Orthorhombic TiWCo4 from first principles

This crystal was built from TiNbCo4 (Pmma; itself made from TiCo2 by substitution) by replacing Nb by W.

Structure relaxed by PBEsol in the program VASP. Relaxed separately: the machine-learned potential PET-OMat-S and r2SCAN (VASP).

Computing times, on virtual CPUs of a shared server
Method | k-points | One run
PBEsol (VASP) | 7×7×5 | 3.6 min on 12 CPUs
r2SCAN (VASP) | 7×7×5 | 7.8 min on 16 CPUs
PET-OMat-S | n/a | under 1 s on 1 CPU
One run is the wall time to compute the 12-atom cell from scratch, at fixed geometry with those k-points, plus any analysis of its bands, orbitals and charges, which differs between methods.

The density of states is a broadened average over interpolated bands, and can be 20% or more from the value at the Fermi level itself. The spins were started parallel, and another order may lie lower.

Formation energy (eV/atom): PBEsol gives −0.173, PET-OMat-S gives −0.139
Spin moment per atom (μB): PBEsol gives 0.21, r2SCAN gives 1.04
Volume per atom (Å³): PBEsol gives 11.67, PET-OMat-S gives 12.10
Bulk modulus (GPa): PET-OMat-S gives 211
Density of states within 0.4 eV of E_F (states/eV per atom): PBEsol gives 1.50, r2SCAN gives 1.05

It has no band gap in PBEsol, and the states at the Fermi level are mainly Co d.

At 0 K, PET-OMat-S finds it unstable, with imaginary vibration at the zone centre (down to 70i cm⁻¹).

{"space_group": "Pmma (No. 51)", "abc_angstrom": [4.621, 4.629, 6.545], "angles": [90, 90, 90], "sites": [["Ti", "2f", 0.25, 0.5, 0.3718], ["Co", "2c", 0, 0, 0.5], ["Co", "4k", 0.75, 0.2472, 0.2485], ["Co", "2b", 0, 0.5, 0], ["W", "2e", 0.25, 0, 0.1198]]}